Relaxed structures: TiBO3

One point defect at a time was put into TiBO3: O vacancy; N interstitial. The perfect cell has 40 atoms. Its lattice was held, and the atoms relaxed.

A neutral O vacancy in TiBO3 (R-3c), 40-atom cell, spin-polarized, relaxed in r2SCAN:
39
Lattice="4.6716 2.6972 -4.9451 0 5.3943 4.9451 4.6716 -2.6972 4.9451" pbc="T T T"
O 5.33 1.496 -1.228
O 3.297 2.735 -1.247
B 4.674 2.706 -1.228
O 5.385 3.884 -1.229
Ti 0.018 0.008 0.013
Ti 4.609 0.035 0.019
Ti 2.339 4.037 -0.008
Ti 7 4.043 0.013
O 1.697 0.185 1.241
O 6.293 0.158 1.238
B 2.473 1.349 1.236
B 6.988 1.349 1.236
O 8.369 1.349 1.236
O 1.697 2.512 1.231
O 6.293 2.539 1.235
O 4.014 4.186 1.233
O 6.051 5.437 1.244
O 3.963 6.578 1.245
B 4.674 5.398 1.251
Ti 2.339 -1.34 2.48
Ti 0.018 2.689 2.459
Ti 4.609 2.662 2.453
O 5.385 -1.187 3.701
O 3.297 -0.038 3.72
B 4.674 -0.009 3.701
O 5.33 1.201 3.701
O 3.004 2.851 3.73
O 7.702 2.858 3.691
O 0.943 4.046 3.709
B 2.32 4.046 3.709
O 5.612 4.046 3.709
B 6.989 4.046 3.709
O 3.004 5.241 3.687
O 7.702 5.234 3.727
O 3.963 1.513 6.173
B 4.674 2.694 6.167
O 6.051 2.654 6.174
O 4.014 3.905 6.185
Ti 7 4.048 7.405

A neutral O vacancy in TiBO3 (R-3c), 40-atom cell, spin-polarized, relaxed in PBEsol:
39
Lattice="4.6563 2.6883 -4.9107 0 5.3766 4.9107 4.6563 -2.6883 4.9107" pbc="T T T"
O 3.279 2.682 -1.254
O 5.347 1.47 -1.222
B 4.664 2.672 -1.226
O 5.354 3.872 -1.225
Ti 0.03 0.021 0.015
Ti 2.345 4.015 -0.017
Ti 6.977 4.029 0.019
Ti 4.546 0.074 0.065
O 6.254 0.15 1.249
O 1.73 0.174 1.227
B 2.515 1.344 1.228
B 6.954 1.344 1.228
O 8.341 1.344 1.228
O 1.73 2.515 1.228
O 6.254 2.538 1.207
O 3.981 4.195 1.216
B 4.674 5.391 1.238
O 6.057 5.394 1.232
O 3.981 6.591 1.241
Ti 4.546 2.615 2.39
Ti 0.03 2.667 2.44
Ti 2.345 -1.326 2.472
O 5.354 -1.183 3.681
O 3.279 0.006 3.709
B 4.664 0.016 3.682
O 5.347 1.219 3.678
O 2.981 2.833 3.71
O 7.659 2.835 3.66
O 0.91 4.032 3.683
B 2.297 4.032 3.683
O 5.559 4.032 3.683
B 6.935 4.032 3.683
O 2.981 5.231 3.656
O 7.659 5.23 3.706
O 3.981 1.474 6.126
B 4.674 2.674 6.128
O 6.057 2.671 6.134
O 3.981 3.87 6.15
Ti 6.977 4.036 7.347

A neutral N interstitial in TiBO3 (R-3c), 40-atom cell, spin-polarized, relaxed in r2SCAN:
41
Lattice="4.6716 2.6972 -4.9451 0 5.3943 4.9451 4.6716 -2.6972 4.9451" pbc="T T T"
O 3.085 2.508 -1.475
O 5.283 1.503 -1.325
B 4.433 2.573 -1.205
O 4.732 3.806 -0.711
Ti 6.817 4.02 -0.262
Ti 2.485 3.985 -0.16
O 1.602 2.624 0.837
N 1.617 0.037 1.018
O 6.274 0.123 1.1
B 7.004 1.3 1.122
O 8.389 1.26 1.149
O 6.307 2.494 1.149
O 3.93 6.531 1.068
O 6.001 5.329 1.182
O 3.691 1.419 1.284
B 4.623 5.347 1.254
B 2.214 1.417 1.415
O 3.873 4.213 1.481
Ti 0.07 2.618 2.375
Ti 4.69 2.646 2.45
O 1.637 1.557 2.747
O 7.703 2.868 3.518
O 5.316 -1.289 3.609
O 5.373 1.129 3.59
O 1.017 4.002 3.625
O 5.622 4.017 3.634
B 7.005 4.064 3.564
O 7.665 5.255 3.585
O 3.295 -0.083 3.686
B 4.672 -0.067 3.655
B 2.405 4.063 3.7
O 3.036 5.284 3.671
O 3.196 2.942 3.809
Ti 0.132 5.333 4.931
Ti 4.609 5.389 4.913
O 6.009 2.621 5.995
O 3.934 1.416 6.074
B 4.615 2.599 6.057
O 3.979 3.835 6.158
Ti 6.894 3.914 7.236
Ti 2.289 4.071 7.29

A neutral N interstitial in TiBO3 (R-3c), 40-atom cell, spin-polarized, relaxed in PBEsol:
41
Lattice="4.6563 2.6883 -4.9107 0 5.3766 4.9107 4.6563 -2.6883 4.9107" pbc="T T T"
O 3.059 2.5 -1.464
O 5.273 1.484 -1.305
B 4.412 2.555 -1.203
O 4.708 3.813 -0.734
Ti 6.805 4 -0.261
Ti 2.5 3.969 -0.151
O 1.598 2.612 0.847
N 1.632 0.011 0.991
O 6.262 0.11 1.108
B 6.974 1.304 1.129
O 6.266 2.497 1.137
O 3.901 6.522 1.094
O 8.362 1.27 1.161
O 5.993 5.322 1.171
O 3.697 1.383 1.251
B 4.612 5.339 1.252
B 2.218 1.38 1.391
O 3.865 4.19 1.457
Ti 0.085 2.579 2.363
Ti 4.675 2.648 2.44
O 1.66 1.519 2.736
O 7.675 2.857 3.508
O 5.314 -1.276 3.554
B 4.677 -0.047 3.635
O 5.378 1.149 3.583
O 0.982 3.985 3.572
O 5.592 4.035 3.635
B 6.981 4.063 3.555
O 7.657 5.25 3.569
O 3.005 5.291 3.606
O 3.297 -0.067 3.671
B 2.374 4.059 3.673
O 3.169 2.942 3.816
Ti 0.096 5.314 4.87
Ti 4.568 5.368 4.892
O 5.998 2.588 5.931
O 3.909 1.388 6.021
B 4.602 2.569 6.007
O 3.97 3.814 6.123
Ti 6.853 3.9 7.18
Ti 2.283 4.099 7.221
